Relaxed structures from a DFT study of Ta on In's site in In2O3 (Ia-3); C2-symmetric In site

They can include metastable forms, forms that only their symmetry keeps from distorting, and reference structures, such as a clean host or a free molecule. Many lattices were held, and may come from another functional.

A supercell with the defect (31 In, 48 O and 1 Ta atoms, charge +2), relaxed in r2SCAN:
80
Lattice="0 0 -10.1756 0 10.1756 0 10.1756 0 0" pbc="T T T"
O 6.511 3.74 -9.193
O 1.42 6.491 -9.182
O 8.797 8.831 -9.195
O 3.507 1.217 -9.052
O 6.047 6.518 -8.855
O 9.192 1.422 -8.837
O 0.965 3.69 -8.833
O 8.822 6.057 -8.751
O 4.052 8.812 -8.766
O 6.387 0.973 -8.744
O 3.74 4.057 -8.743
O 1.43 9.312 -8.647
In 5.112 2.566 -7.949
In 10.143 7.603 -7.948
Ta 2.866 0 -7.632
In 7.969 0 -7.632
In 2.207 5.088 -7.632
In 7.287 5.088 -7.631
In 10.143 2.573 -7.315
In 5.112 7.61 -7.315
O 1.431 0.864 -6.616
O 4.053 1.363 -6.499
O 8.822 4.119 -6.512
O 3.74 6.119 -6.521
O 6.387 9.203 -6.519
O 6.046 3.657 -6.408
O 0.966 6.485 -6.43
O 9.192 8.754 -6.426
O 3.507 8.959 -6.212
O 8.798 1.345 -6.068
O 1.421 3.684 -6.081
O 6.512 6.435 -6.07
In 5.115 0.02 -5.079
In 2.549 2.223 -5.053
In 7.645 2.891 -5.079
In 5.097 5.109 -5.073
In 10.17 5.074 -5.079
In 2.514 7.278 -5.089
In 7.628 7.961 -5.074
In 10.157 10.161 -5.066
O 6.526 1.349 -4.121
O 3.67 3.759 -4.114
O 8.749 6.426 -4.115
O 1.44 8.831 -4.114
O 0.982 1.414 -3.775
O 4.1 6.545 -3.762
O 6.042 8.755 -3.755
O 3.754 0.967 -3.694
O 9.21 3.653 -3.747
O 6.432 4.12 -3.657
O 1.337 6.053 -3.662
O 8.83 9.192 -3.65
In 5.102 2.557 -2.882
In 0.001 7.624 -2.878
In 2.216 0 -2.544
In 7.292 0 -2.544
In 2.879 5.088 -2.544
In 7.978 5.088 -2.544
In 0.001 2.551 -2.21
In 5.101 7.618 -2.205
O 8.83 0.984 -1.438
O 1.337 4.123 -1.425
O 6.432 6.056 -1.431
O 3.753 9.209 -1.395
O 6.042 1.419 -1.333
O 4.099 3.63 -1.326
O 9.211 6.523 -1.341
O 0.982 8.761 -1.312
O 1.44 1.345 -0.974
O 8.749 3.75 -0.973
O 3.671 6.417 -0.974
O 6.525 8.827 -0.966
In 10.157 0.015 -0.021
In 7.628 2.215 -0.013
In 2.514 2.898 0.001
In 5.097 5.067 -0.015
In 10.17 5.102 -0.009
In 7.645 7.284 -0.008
In 2.549 7.952 -0.035
In 5.115 10.156 -0.008

A supercell with the defect (63 In, 96 O and 1 Ta atoms, charge +2), relaxed in r2SCAN:
160
Lattice="-10.1756 -10.1756 0 -10.1756 0 -10.1756 0 -10.1756 -10.1756" pbc="T T T"
O -11.544 -11.527 -19.377
O -14.298 -13.847 -19.011
O -16.61 -16.312 -18.927
In -13.063 -15.262 -17.802
In -12.372 -10.176 -17.807
In -15.269 -12.721 -17.47
In -10.206 -7.604 -17.484
O -8.738 -9.31 -16.795
O -16.295 -18.985 -16.677
O -16.608 -14.311 -16.698
O -13.908 -11.149 -16.69
O -14.3 -16.703 -16.587
O -11.134 -11.594 -16.607
O -18.937 -16.672 -16.251
O -13.84 -13.921 -16.24
O -11.544 -8.825 -16.238
In -12.708 -17.461 -15.257
In -15.256 -15.251 -15.255
In -17.812 -13.065 -15.266
In -12.725 -12.383 -15.26
In -10.179 -5.092 -15.258
In -15.236 -20.331 -15.249
In -10.189 -10.191 -15.246
In -7.626 -7.955 -15.229
O -13.837 -19.001 -14.292
O -16.679 -16.607 -14.292
O -11.601 -13.921 -14.296
O -8.731 -11.516 -14.31
O -13.828 -8.833 -14.296
O -9.197 -8.759 -13.96
O -11.146 -16.691 -13.919
O -16.24 -13.837 -13.919
O -14.292 -11.598 -13.918
O -6.428 -9.212 -13.874
O -11.142 -6.522 -13.924
O -13.916 -16.232 -13.836
O -19.008 -14.298 -13.84
O -8.838 -14.294 -13.835
O -11.517 -11.156 -13.834
In -15.249 -17.796 -13.053
In -10.176 -12.727 -13.059
In -17.466 -15.263 -12.72
In -12.373 -15.263 -12.72
In -13.062 -10.175 -12.726
In -7.968 -10.183 -12.717
In -2.886 -10.177 -12.713
In -12.376 -5.088 -12.72
In -10.176 -17.8 -12.379
In -15.249 -12.731 -12.386
In -5.089 -12.721 -12.37
In -10.175 -7.631 -12.382
O -11.517 -19.371 -11.606
O -8.838 -16.233 -11.604
O -13.917 -14.295 -11.603
O -16.603 -11.14 -11.566
O -6.426 -11.147 -11.605
O -11.525 -9.201 -11.61
O -8.832 -6.053 -11.599
O -11.146 -13.836 -11.52
O -19.372 -11.592 -11.479
O -9.202 -11.599 -11.528
O -14.31 -8.751 -11.506
O -4.117 -8.753 -11.522
O -6.064 -6.515 -11.52
O -11.142 -3.654 -11.516
O -8.754 -8.827 -11.168
O -11.603 -6.427 -11.153
O -11.601 -16.606 -11.143
O -16.68 -13.92 -11.147
O -6.515 -13.933 -11.149
O -13.836 -11.526 -11.147
O -3.652 -11.518 -11.143
In -10.189 -20.336 -10.193
In -7.658 -17.454 -10.178
In -15.256 -15.276 -10.184
In -10.179 -15.253 -10.179
In -12.708 -13.066 -10.182
In -17.801 -12.396 -10.21
In -7.633 -12.379 -10.175
In -15.236 -10.196 -10.19
In -10.182 -10.176 -10.18
In -5.089 -10.174 -10.17
In -12.718 -7.967 -10.186
In -2.549 -7.968 -10.179
In -7.636 -7.286 -10.173
In -15.262 -5.097 -10.183
In -10.179 -5.083 -10.181
In -12.719 -2.888 -10.178
O -8.743 -13.925 -9.2
O -11.616 -11.512 -9.199
O -6.516 -8.824 -9.203
O -13.836 -6.436 -9.199
O -3.664 -6.43 -9.199
O -8.761 -3.679 -9.188
O -16.842 -8.965 -9.054
O -14.3 -13.823 -8.853
O -9.208 -16.684 -8.832
O -6.063 -11.599 -8.834
O -16.295 -11.542 -8.762
O -8.842 -11.148 -8.752
O -0.959 -8.758 -8.833
O -11.172 -8.746 -8.835
O -9.207 -6.491 -8.833
O -11.527 -4.122 -8.752
O -11.523 -14.289 -8.748
O -13.976 -9.205 -8.745
O -3.733 -9.202 -8.749
O -6.432 -6.04 -8.742
O -8.737 -0.866 -8.645
In -10.179 -12.721 -7.969
In -15.234 -7.61 -7.954
In -5.093 -7.631 -7.969
In -10.206 -2.571 -7.955
In -7.972 -15.271 -7.634
Ta -17.478 -10.176 -7.632
In -12.387 -10.176 -7.632
In -7.296 -10.176 -7.632
In -7.972 -5.08 -7.629
In -2.888 -5.089 -7.637
In -10.179 -7.631 -7.295
In -5.058 -2.566 -7.309
O -13.976 -11.146 -6.519
O -8.842 -9.204 -6.511
O -11.522 -6.062 -6.516
O -1.351 -6.054 -6.511
O -6.435 -4.039 -6.513
O -9.207 -13.86 -6.431
O -11.172 -11.606 -6.428
O -6.063 -8.752 -6.43
O -4.122 -6.504 -6.428
O -9.209 -3.667 -6.431
O -6.666 -1.211 -6.209
O -6.516 -11.527 -6.06
O -11.616 -8.84 -6.064
O -8.743 -6.426 -6.064
O -3.661 -3.739 -6.065
In -12.718 -12.384 -5.077
In -10.182 -10.175 -5.084
In -5.089 -10.177 -5.094
In -7.633 -7.973 -5.089
In -2.543 -7.287 -5.086
In -10.179 -5.098 -5.084
In -5.086 -5.078 -5.081
In -7.658 -2.897 -5.085
O -8.754 -11.524 -4.096
O -6.515 -6.419 -4.115
O -1.428 -3.749 -4.111
O -6.071 -3.632 -3.762
O -4.134 -1.424 -3.757
O -11.524 -11.15 -3.653
O -6.426 -9.204 -3.658
O -9.202 -8.751 -3.735
O -3.746 -6.058 -3.659
In -10.175 -12.72 -2.881
In -5.088 -7.63 -2.894
In -7.968 -10.169 -2.546
In -7.293 -5.088 -2.544
O -3.746 -4.117 -1.429
O -6.07 -6.544 -1.326
O -8.731 -8.835 -0.953

A supercell with the defect (31 In, 48 O and 1 Ta atoms, charge +2), relaxed in HSE06:
80
Lattice="0 0 -10.1514 0 10.1514 0 10.1514 0 0" pbc="T T T"
O 6.494 3.732 -9.17
O 1.414 6.478 -9.159
O 8.779 8.811 -9.171
O 3.5 1.213 -9.029
O 9.167 1.42 -8.816
O 0.963 3.685 -8.812
O 6.033 6.502 -8.833
O 6.371 0.972 -8.724
O 3.728 4.045 -8.724
O 8.799 6.044 -8.731
O 4.043 8.792 -8.744
O 1.431 9.292 -8.625
In 5.1 2.561 -7.931
In 10.117 7.583 -7.93
Ta 2.863 0 -7.614
In 7.952 0 -7.614
In 2.199 5.076 -7.614
In 7.268 5.076 -7.613
In 10.117 2.569 -7.297
In 5.1 7.591 -7.296
O 1.432 0.86 -6.601
O 4.043 1.359 -6.484
O 8.798 4.107 -6.496
O 3.729 6.106 -6.504
O 6.371 9.179 -6.503
O 6.033 3.649 -6.394
O 0.963 6.466 -6.415
O 9.166 8.732 -6.412
O 3.5 8.938 -6.199
O 8.78 1.341 -6.056
O 1.414 3.673 -6.068
O 6.494 6.42 -6.056
In 5.105 0.021 -5.066
In 7.626 2.885 -5.067
In 5.084 5.096 -5.06
In 10.144 5.061 -5.066
In 2.506 7.257 -5.076
In 7.609 7.942 -5.062
In 10.133 10.134 -5.054
In 2.542 2.216 -5.041
O 6.51 1.346 -4.109
O 3.661 3.748 -4.103
O 8.728 6.411 -4.102
O 1.435 8.807 -4.101
O 0.982 1.408 -3.767
O 4.088 6.528 -3.753
O 3.745 0.966 -3.687
O 9.186 3.645 -3.738
O 1.333 6.039 -3.654
O 6.029 8.736 -3.745
O 6.416 4.108 -3.649
O 8.808 9.168 -3.643
In 5.089 2.551 -2.876
In 0 7.606 -2.871
In 2.21 0 -2.538
In 7.274 0 -2.538
In 2.873 5.076 -2.538
In 7.959 5.076 -2.538
In 0 2.545 -2.205
In 5.088 7.6 -2.2
O 8.808 0.983 -1.433
O 1.333 4.112 -1.421
O 6.417 6.044 -1.426
O 3.744 9.186 -1.39
O 6.03 1.415 -1.33
O 4.088 3.624 -1.323
O 9.186 6.507 -1.338
O 0.981 8.743 -1.309
O 1.435 1.344 -0.974
O 8.728 3.741 -0.974
O 3.662 6.404 -0.974
O 6.509 8.805 -0.966
In 10.133 0.017 -0.021
In 7.609 2.21 -0.014
In 2.506 2.894 0
In 5.085 5.056 -0.016
In 10.144 5.09 -0.009
In 7.626 7.266 -0.008
In 2.542 7.935 -0.035
In 5.105 10.13 -0.01

A supercell with the defect (31 In, 48 O and 1 Ta atoms, charge +2), relaxed in PBEsol:
80
Lattice="0 0 -10.1698 0 10.1698 0 10.1698 0 0" pbc="T T T"
In 2.512 2.897 -10.168
O 6.505 3.737 -9.187
O 1.418 6.489 -9.176
O 8.791 8.826 -9.188
O 3.504 1.214 -9.047
O 9.184 1.42 -8.832
O 0.966 3.69 -8.828
O 6.046 6.51 -8.85
O 4.047 8.805 -8.76
O 6.384 0.974 -8.74
O 3.737 4.053 -8.74
O 8.818 6.055 -8.748
O 1.426 9.309 -8.642
In 5.109 2.564 -7.945
In 10.138 7.6 -7.946
Ta 2.865 0 -7.628
In 7.966 0 -7.627
In 2.204 5.085 -7.627
In 7.282 5.085 -7.627
In 10.138 2.569 -7.308
In 5.109 7.606 -7.311
O 1.427 0.861 -6.612
O 4.048 1.364 -6.496
O 8.817 4.115 -6.507
O 3.738 6.117 -6.515
O 6.384 9.196 -6.513
O 6.045 3.659 -6.404
O 0.966 6.479 -6.427
O 9.184 8.75 -6.423
O 3.505 8.956 -6.209
O 8.792 1.344 -6.066
O 1.419 3.681 -6.078
O 6.506 6.432 -6.067
In 5.111 0.021 -5.079
In 2.548 2.219 -5.051
In 7.64 2.892 -5.076
In 5.094 5.107 -5.069
In 10.164 5.07 -5.076
In 2.512 7.273 -5.087
In 7.623 7.959 -5.071
In 10.152 10.155 -5.065
O 6.52 1.349 -4.116
O 3.67 3.756 -4.111
O 8.745 6.423 -4.112
O 1.436 8.825 -4.11
O 0.983 1.411 -3.772
O 4.095 6.54 -3.759
O 6.038 8.752 -3.753
O 3.751 0.967 -3.694
O 9.203 3.653 -3.744
O 6.428 4.117 -3.657
O 1.336 6.05 -3.662
O 8.824 9.186 -3.649
In 5.098 2.556 -2.883
In 0 7.62 -2.879
In 2.213 0 -2.542
In 7.284 0 -2.542
In 2.879 5.085 -2.543
In 7.975 5.085 -2.543
In 0 2.55 -2.206
In 5.098 7.614 -2.202
O 8.824 0.984 -1.435
O 1.336 4.12 -1.422
O 6.429 6.053 -1.428
O 3.751 9.203 -1.392
O 6.039 1.416 -1.332
O 4.095 3.63 -1.327
O 9.204 6.518 -1.341
O 0.983 8.758 -1.313
O 1.437 1.344 -0.974
O 8.746 3.747 -0.974
O 3.671 6.414 -0.975
O 6.519 8.821 -0.967
In 10.151 0.014 -0.02
In 7.623 2.212 -0.014
In 5.094 5.063 -0.016
In 10.164 5.1 -0.009
In 7.64 7.278 -0.008
In 2.548 7.95 -0.034
In 5.111 10.148 -0.006
